Relaxed structures: LuNbSe4

A uniaxial stress strained a sheet of LuNbSe4 in its plane, at right angles to a shortest lattice vector. Positive strain is tensile. The atoms and the rest of the lattice relaxed, so that the only stress is the imposed one.

A sheet of LuNbSe4, unstable to distortion according to a learned potential, relaxed in PBE (VASP):
6
Lattice="6.6323 0 0 0 3.7065 0 0 0 16.2308" pbc="T T F"
Se 2.034 0 6.507
Se 5.62 1.853 6.539
Nb 0 0 8.115
Lu 3.316 1.853 8.115
Se 4.598 0 9.724
Se 1.013 1.853 9.692

A sheet of LuNbSe4, unstable to distortion according to a learned potential, relaxed in PBEsol (CP2K):
6
Lattice="6.5124 0 0 0 3.6441 0 0 0 16.2308" pbc="T T F"
Se 2.01 0 6.495
Se 5.505 1.822 6.527
Nb 0 0 8.115
Lu 3.256 1.822 8.115
Se 4.502 0 9.735
Se 1.008 1.822 9.704

A sheet of LuNbSe4, -0.75% uniaxial strain in its plane, at right angles to a shortest lattice vector, relaxed in PBE (VASP):
6
Lattice="6.5826 0 0 0 3.7121 0 0 0 16.2308" pbc="T T F"
Se 2.025 0 6.5
Se 5.579 1.856 6.535
Nb 0 0 8.115
Lu 3.291 1.856 8.115
Se 4.557 0 9.73
Se 1.003 1.856 9.696

A sheet of LuNbSe4, -0.75% uniaxial strain in its plane, at right angles to a shortest lattice vector, relaxed in PBEsol (CP2K):
6
Lattice="6.4635 0 0 0 3.6496 0 0 0 16.2308" pbc="T T F"
Se 2.002 0 6.489
Se 5.465 1.825 6.523
Nb 0 0 8.115
Lu 3.232 1.825 8.115
Se 4.461 0 9.741
Se 0.998 1.825 9.708

A sheet of LuNbSe4, +0.75% uniaxial strain in its plane, at right angles to a shortest lattice vector, relaxed in PBE (VASP):
6
Lattice="6.6821 0 0 0 3.7018 0 0 0 16.2308" pbc="T T F"
Se 2.043 0 6.513
Se 5.661 1.851 6.544
Nb 0 0 8.115
Lu 3.341 1.851 8.115
Se 4.639 0 9.718
Se 1.021 1.851 9.687

A sheet of LuNbSe4, +0.75% uniaxial strain in its plane, at right angles to a shortest lattice vector, relaxed in PBEsol (CP2K):
6
Lattice="6.5612 0 0 0 3.639 0 0 0 16.2308" pbc="T T F"
Se 2.018 0 6.501
Se 5.545 1.819 6.531
Nb 0 0 8.115
Lu 3.281 1.819 8.115
Se 4.543 0 9.729
Se 1.017 1.819 9.7

A sheet of LuNbSe4, +1.5% uniaxial strain in its plane, at right angles to a shortest lattice vector, relaxed in PBE (VASP):
6
Lattice="6.7318 0 0 0 3.6975 0 0 0 16.2308" pbc="T T F"
Se 2.052 0 6.52
Se 5.702 1.849 6.548
Nb 0 0 8.115
Lu 3.366 1.849 8.115
Se 4.68 0 9.711
Se 1.03 1.849 9.683

A sheet of LuNbSe4, +1.5% uniaxial strain in its plane, at right angles to a shortest lattice vector, relaxed in PBEsol (CP2K):
6
Lattice="6.6101 0 0 0 3.634 0 0 0 16.2308" pbc="T T F"
Se 2.027 0 6.508
Se 5.585 1.817 6.535
Nb 0 0 8.115
Lu 3.305 1.817 8.115
Se 4.583 0 9.723
Se 1.025 1.817 9.696

A sheet of LuNbSe4, +1.5% uniaxial strain in its plane, at right angles to a shortest lattice vector, other dimensions held, relaxed in PBE (VASP):
6
Lattice="6.7318 0 0 0 3.7065 0 0 0 16.2308" pbc="T T F"
Se 2.053 0 6.522
Se 5.704 1.853 6.55
Nb 0 0 8.115
Lu 3.366 1.853 8.115
Se 4.679 0 9.709
Se 1.028 1.853 9.681

A sheet of LuNbSe4, +1.5% uniaxial strain in its plane, at right angles to a shortest lattice vector, other dimensions held, relaxed in PBEsol (CP2K):
6
Lattice="6.6101 0 0 0 3.644 0 0 0 16.2308" pbc="T T F"
Se 2.028 0 6.51
Se 5.587 1.822 6.537
Nb 0 0 8.115
Lu 3.305 1.822 8.115
Se 4.582 0 9.721
Se 1.023 1.822 9.693
